Tetragonal BaCd11 from first principles

The starting structure is Materials Project mp-31216.

Structure relaxed by r2SCAN in the program VASP. Relaxed separately: the machine-learned potential SevenNet-0.

Computing times, on virtual CPUs of a shared Intel Xeon server
Method | k-points | One run
r2SCAN (VASP) | 5×5×5 | not given
r2SCAN (GPAW) | 5×5×5 | 39 min on 8 CPUs
SevenNet-0 | n/a | under 1 s on 1 CPU
One run is the wall time to compute the 24-atom cell from scratch, at fixed geometry with those k-points, plus any analysis of its bands, orbitals and charges, which differs between methods.

The density of states is a broadened average over interpolated bands, and can be 20% or more from the value at the Fermi level itself. A review of the runs doubts the density of states, as the average over energy may be far from the value at the Fermi level itself, and can even change the other way.

Property | r2SCAN | SevenNet-0
Formation energy (eV/atom) | −0.203 | −0.168
Bulk modulus (GPa) | n/a | 40
Density of states within 0.4 eV of E_F (states/eV per atom) | 0.26 | n/a

At 0 K, SevenNet-0 finds no imaginary vibration in a supercell of 48 atoms.

{"space_group": "I41/amd (No. 141, origin choice 1)", "abc_angstrom": [12.059, 12.059, 7.795], "angles": [90, 90, 90], "sites": [["Cd", "32i", 0.2951, 0.1213, 0.0514], ["Cd", "4b", 0, 0, 0.5], ["Cd", "8d", 0.25, 0, 0.375], ["Ba", "4a", 0, 0, 0]]}